Computed properties of TaZrSTe3 (P3m1)

TaZrSTe3 was modelled from NbPtSTe3 (P3m1; itself made from PtTe2 by substitution) by replacing Pt by Zr, then replacing Nb by Ta.

Our DFT code relaxed the cell in r2SCAN+rVV10, with our DFT code's soft PAW datasets, plane waves to 500 eV, Gaussian smearing of 0.1 eV. A copy was also relaxed with rVV10 (our DFT code) and vdW-DF3-opt2 (Quantum ESPRESSO).

Computing times, on virtual CPUs of a shared AMD EPYC server
Method | k-points | One run
r2SCAN+rVV10 (our DFT code) | 12×12×3 | 65 s on 1 CPU
rVV10 (our DFT code) | 12×12×3 | 44 s on 1 CPU
vdW-DF3-opt2 (Quantum ESPRESSO) | 12×12×3 | not given
One run is the wall time to compute the 6-atom cell from scratch, at fixed geometry with those k-points, plus any analysis of its bands, orbitals and charges, which differs between methods.

The formation energy's elemental references include the S8 molecule. vdW-DF3-opt2 is a nonlocal van der Waals functional of the third generation, whose exchange and kernel were fitted together to molecular dimers. The density of states is a broadened average over interpolated bands, and can be 20% or more from the value at the Fermi level itself.

Property | r2SCAN+rVV10 | rVV10 | vdW-DF3-opt2
Formation energy (eV/atom) | −0.850 | −0.687 | −0.747
Volume per atom (Å³) | 26.75 | 27.37 | 26.01
Bulk modulus (GPa) | 32 | 34 | n/a
Density of states at E_F (states/eV per atom) | 0.61 | 0.68 | 0.66
Shear modulus (GPa) | 22 | 20 | n/a
Highest phonon at Γ (cm⁻¹) | n/a | 276 | n/a

It has no band gap in r2SCAN+rVV10.

At 0 K, rVV10 finds no imaginary vibration at the zone centre.

The crystal is trigonal (P3m1). Its primitive cell in POSCAR format:
TaZrSTe3
1.0
3.7375 0 0
-1.8687 3.2367 0
0 0 13.2659
S Ta Te Zr
1 1 3 1
Direct
0 0 0.3812
0.3333 0.6667 0.4789
0.6667 0.3333 0.1501
0 0 0.8657
0.6667 0.3333 0.6161
0.3333 0.6667 0.0079